Computed properties of KSr2BiO5 (Immm)

The starting structure is a calculated one from the Alexandria database (agm005178018).

How was it computed?
Structure relaxed by HSE06 in our DFT code. Also run on that structure: G0W0@HSE06 (VASP). Relaxed separately: r2SCAN (our DFT code).

Computing times, on virtual CPUs of a shared AMD EPYC server
Method | k-points | One run
HSE06 (our DFT code) | 7×7×7 | 49 s on 6 CPUs
r2SCAN (our DFT code) | 7×7×7 | 82 s on 1 CPU
mBEEF (VASP) | 7×7×7 | not given
r2SCAN+D4 (our DFT code) | 7×7×7 | 41 s on 1 CPU
DD-RSH-CAM (our DFT code) | 4×4×4 | 1.7 min on 1 CPU
G0W0@HSE06 (VASP) | 3×3×3 | not given
evGW@r2SCAN (VASP) | 3×3×3 | not given
One run is the wall time to compute the 9-atom cell from scratch, at fixed geometry with those k-points, plus any analysis of its bands, orbitals and charges, which differs between methods. One run of DD-RSH-CAM (our DFT code) leaves out the run for its permittivity.

A machine-learned potential finds that this structure, once disturbed, distorts and gains at least 7 meV per atom. The G0W0@HSE06 gap is rough, as its basis and k-mesh aren't fully converged. Spin-orbit coupling is left out of the properties listed below, though the crystal holds Bi.

Where are the atoms?
The crystal is orthorhombic (Immm). Its primitive cell in extended XYZ format, in Å:
9
Lattice="-4.1991 0 0 0 6.2429 0 2.0996 -3.1215 -5.7956" pbc="T T T"
O 0 3.121 0
O -2.1 4.507 -1.554
O 0 -1.386 -4.241
O -2.1 1.736 -1.554
O 0 1.386 -4.241
K 0 0 0
Sr 0 3.121 -2.572
Sr -2.1 0 -3.224
Bi -2.1 3.121 0

Sr has 7 O at 2.41 to 2.71 Å; Bi has 6 O at 2.08 to 2.10 Å.

What is known of its stability?
At 0 K, PBEsol in our DFT code finds no imaginary vibration at the zone centre, though the machine-learned potential MACE-MPA-0 finds a vibration that is very soft or unstable.

What does the calculation predict?
Method | Band gap (eV) | Formation energy (eV/atom) | Volume per atom (Å³) | Harmonic-mean electron mass (m_e)
HSE06 | 2.96 | −1.907 | 16.88 | n/a
G0W0@HSE06 | 3.82 | n/a | n/a | n/a
r2SCAN | 1.83 | −2.108 | 16.99 | 0.581

In HSE06 the gap is indirect. evGW@r2SCAN tends to overestimate gaps. The self-consistent evGW@r2SCAN in the program VASP gives a band gap of 3.91 eV.